Relaxed structures: Sr2ZnWO6

Films of Sr2ZnWO6 with (010) faces were cut to different thicknesses. Each has the bulk's composition, and bare surfaces. The in-plane lattice was held at the bulk's, and all atoms relaxed.

Sr2ZnWO6 (P21/c), relaxed in PBE (VASP):
{"group": "P2_1/c", "cell": {"a": 5.684, "b": 5.688, "c": 9.822, "beta": 125.29}, "sites": [["O", "4e", 0.203, 0.0102, 0.7617], ["O", "4e", 0.2645, 0.7107, 0.5298], ["O", "4e", 0.3228, 0.2332, 0.5315], ["Sr", "4e", 0.2535, 0.0241, 0.2494], ["W", "2b", 0.5, 0, 0], ["Zn", "2c", 0, 0, 0.5]]}

The (010) surface of Sr2ZnWO6 (P21/c), 5.7 Å film, relaxed in PBE (VASP):
20
Lattice="5.6839 0 0 -0.0089 8.0169 0 0 0 18.4964" pbc="T T F"
O 4.225 0 6.803
O 4.344 4.008 6.805
O 1.329 0 7.483
Sr 5.579 2.081 7.472
Sr 5.574 5.937 7.473
Zn 2.859 4.008 7.867
W 3.03 0 8.145
O 3.034 1.865 8.484
O 1.071 4.009 8.53
O 3.027 6.151 8.483
O 3.918 0 9.966
O 0.189 2.143 10.013
O 0.187 5.874 10.012
W 0.184 4.008 10.351
Zn 0.022 0 10.629
Sr 2.737 1.928 11.024
O 4.166 4.009 11.014
Sr 2.733 6.089 11.025
O 1.506 -0.001 11.691
O 1.378 4.009 11.693

The (010) surface of Sr2ZnWO6 (P21/c), 8.5 Å film, relaxed in PBE (VASP):
30
Lattice="5.6839 0 0 -0.0089 8.0169 0 0 0 21.3405" pbc="T T F"
O 1.905 0.833 6.624
O 4.318 7.58 6.828
O 4.22 3.672 6.92
Sr 5.529 1.756 7.556
Sr 5.517 5.555 7.557
W 2.783 7.85 7.818
Zn 2.778 3.897 8.042
O 2.372 6.037 7.976
O 1.033 3.602 8.955
O 1.39 0.244 9.222
O 3.952 0.554 9.156
O 4.009 3.776 9.773
O 5.584 5.869 10.173
Sr 2.987 6.091 10.632
Zn 0 0 10.67
Sr 2.688 1.926 10.709
W -0.004 4.008 10.67
O 0.091 2.148 11.168
O 1.666 4.241 11.567
O 4.285 7.773 12.118
O 1.723 7.463 12.184
O 4.642 4.415 12.386
Zn 2.897 4.12 13.299
O 3.303 1.98 13.365
W 2.891 0.167 13.522
Sr 0.158 2.462 13.783
Sr 0.146 6.261 13.784
O 1.455 4.345 14.42
O 1.356 0.437 14.512
O 3.77 7.184 14.716

The (010) surface of Sr2ZnWO6 (P21/c), 11.4 Å film, relaxed in PBE (VASP):
40
Lattice="5.6839 0 0 -0.0089 8.0169 0 0 0 24.1847" pbc="T T F"
O 4.512 3.949 6.84
O 4.497 8.002 6.891
O 2.223 1.492 7.064
O 2.516 6.237 7.286
Sr 0.032 5.915 7.404
Sr 5.614 2.048 7.733
Zn 2.955 4.154 7.819
W 2.884 7.999 7.81
O 1.267 4.143 8.997
O 1.281 7.823 8.962
O 3.865 0.265 9.417
O 4.16 3.85 9.597
Zn 0.108 0.029 10.568
O 0.336 2.111 10.629
W 0.078 4.02 10.603
O 5.509 5.944 10.658
Sr 2.893 6.066 10.675
Sr 2.92 2.052 10.934
O 1.615 4.221 11.822
O 1.792 7.864 11.981
O 4.639 3.856 12.204
O 4.461 0.213 12.363
Sr 0.073 6.061 13.251
O 2.672 1.936 13.527
Sr 0.055 2.057 13.51
W 2.925 0.012 13.582
Zn 2.945 4.038 13.616
O 3.174 6.12 13.556
O 1.314 7.859 14.588
O 1.019 4.273 14.767
O 4.114 0.135 15.188
O 4.127 3.814 15.223
Zn 0.118 0.145 16.366
W 0.046 3.99 16.375
Sr 2.767 6.057 16.452
Sr 2.878 1.907 16.781
O 5.363 2.229 16.899
O 5.06 5.501 17.121
O 1.659 3.994 17.294
O 1.665 7.958 17.345
